Relaxed structures: In3PAs2

In In3PAs2, every In atom was replaced by Al or Ga. Each began in the structure of In3PAs2, and the atoms and the lattice relaxed within its symmetry.

Al3PAs2 (Imm2), relaxed in LDA (VASP):
{"group": "Imm2", "cell": {"a": 3.946, "b": 11.829, "c": 5.572}, "sites": [["Al", "2a", 0, 0, 0.2608], ["Al", "4d", 0, 0.3375, 0.2447], ["As", "4d", 0, 0.166, 0.0005], ["P", "2b", 0, 0.5, 0.9988]]}

Ga3PAs2 (Imm2), relaxed in LDA (VASP):
{"group": "Imm2", "cell": {"a": 3.919, "b": 11.746, "c": 5.532}, "sites": [["As", "4d", 0, 0.166, 0.9996], ["Ga", "2a", 0, 0, 0.7385], ["Ga", "4d", 0, 0.3379, 0.7557], ["P", "2b", 0, 0.5, 0.001]]}

Ga3PAs2 (Imm2), held on the lattice of In3PAs2, relaxed in LDA (VASP):
{"group": "Imm2", "cell": {"a": 4.222, "b": 12.665, "c": 5.963}, "sites": [["As", "4d", 0, 0.1661, 0.9996], ["Ga", "2a", 0, 0, 0.2604], ["Ga", "4d", 0, 0.3381, 0.2447], ["P", "2b", 0, 0.5, 0.001]]}
